Trigonal Ga7As6Sb from first principles

Ga7As6Sb was built from In7As6Sb (R3m; itself made from InAs by substitution) by replacing In by Ga.

The DFT code relaxed the cell in PBEsol, with the DFT code's soft PAW datasets, plane waves to 420 eV, Gaussian smearing of 0.02 eV. That geometry also served for the hybrid HSE06+D4. A copy was also relaxed with the machine-learned potential PET-OMAD-S.

Computing times, on virtual CPUs of a shared Intel Xeon (Granite Rapids) server
Method | k-points | One run
PBEsol | 6×6×6 | 3.3 min on 2 CPUs
r2SCAN | 6×6×6 | 3.5 min on 2 CPUs
HSE06+D4 | 4×4×4 | 4.4 min on 6 CPUs
PET-OMAD-S | n/a | under 1 s on 1 CPU
One run is the wall time to compute the 14-atom cell from scratch, at fixed geometry with those k-points, plus any analysis of its bands, orbitals and charges, which differs between methods.

The crystal is trigonal (R3m). Its primitive cell in fractional coordinates:
a, b, c = 23.259, 23.259, 23.259 Å; α, β, γ = 9.99°, 9.99°, 9.99°
As 0.0004 0.0004 0.0004
As 0.2869 0.2869 0.2869
As 0.5735 0.5735 0.5735
As 0.1408 0.1408 0.1408
As 0.4273 0.4273 0.4273
As 0.7138 0.7138 0.7138
Ga 0.3223 0.3223 0.3223
Ga 0.6089 0.6089 0.6089
Ga 0.8954 0.8954 0.8954
Ga 0.1759 0.1759 0.1759
Ga 0.4626 0.4626 0.4626
Ga 0.7492 0.7492 0.7492
Ga 0.0357 0.0357 0.0357
Sb 0.8574 0.8574 0.8574

At 0 K, PET-OMAD-S finds no imaginary vibration at the zone centre.

Method | Band gap (eV) | Formation energy (eV/atom) | Volume per atom (Å³) | Bulk modulus (GPa)
PBEsol | 0.00 | −0.266 | 23.50 | n/a
HSE06+D4 | 0.46 | n/a | n/a | n/a
PET-OMAD-S | n/a | −0.271 | 23.50 | 60

It has no band gap in PBEsol.

The measured band gap is 1.09 eV at 300 K (quoted by Ahmad et al., 2017; on samples of about this composition whose sites are disordered; on nanostructures), while HSE06+D4 gives 0.46 eV.